Computed properties of YCuAg (Cmcm)

This crystal was modelled from YPtAg (Cmcm) by replacing Pt by Cu.

r2SCAN: meta-GGA DFT, gave the structure
HSE06: hybrid DFT, relaxed for itself

Computing times, on virtual CPUs of a shared Intel Xeon server
Method | k-points | One run
r2SCAN | 9×9×7 | 2.5 min on 1 CPU
r2SCAN+rVV10 | 9×9×7 | 95 s on 1 CPU
HSE06 | 7×7×6 | 1.9 min on 6 CPUs
One run is the wall time to compute the 6-atom cell from scratch, at fixed geometry with those k-points, plus any analysis of its bands, orbitals and charges, which differs between methods.

The plasma energy is the unscreened one, from the bands' slopes on the Fermi surface, which was sampled on a fine grid of its own, and not on the k-mesh. It is not the plasmon's energy, which is shifted by transitions between bands. Among metals that have been measured, Drude fits to optical data mostly come within 10% of such values for simple and noble metals. They are up to about 40% lower for transition metals and their compounds, and lower still for strongly correlated ones. The mean over directions is a root mean square. The resistivity is only the part that phonons cause in a perfect, ordered crystal, by the Boltzmann equation with harmonic phonons and no thermal expansion. In tests, half of 74 compounds measured 1.1 to 2 times r2SCAN's value, or 1.2 to 2.1 times PBEsol's, in part from their defects. A quarter measured more, carbides often several times as much, and a few about a third less than was computed. The mean over directions is the inverse of the mean conductivity, and is near a polycrystal's value. HSE06 tends to make a metal's bands too wide and its moments too large, so a GGA is often nearer to measurement.

Method | Formation energy (eV/atom) | Volume per atom (Å³) | Resistivity from phonons at 300 K (mean over directions), in μΩ cm | Drude plasma energy (mean over directions), in eV
r2SCAN | −0.246 | 19.64 | 20.4 | 4.60
HSE06 | −0.248 | 20.15 | n/a | n/a

It has no band gap in r2SCAN. It has none in HSE06 either.

At 0 K, r2SCAN finds no imaginary vibration in a supercell of 108 atoms.

data_YCuAg
_symmetry_space_group_name_H-M 'Cmcm'
_symmetry_Int_Tables_number 63
_cell_length_a 4.289
_cell_length_b 9.768
_cell_length_c 5.626
_cell_angle_alpha 90
_cell_angle_beta 90
_cell_angle_gamma 90
loop_
_atom_site_label
_atom_site_fract_x
_atom_site_fract_y
_atom_site_fract_z
Y1 0 0.6986 0.25
Ag1 0 0 0
Cu1 0 0.4015 0.25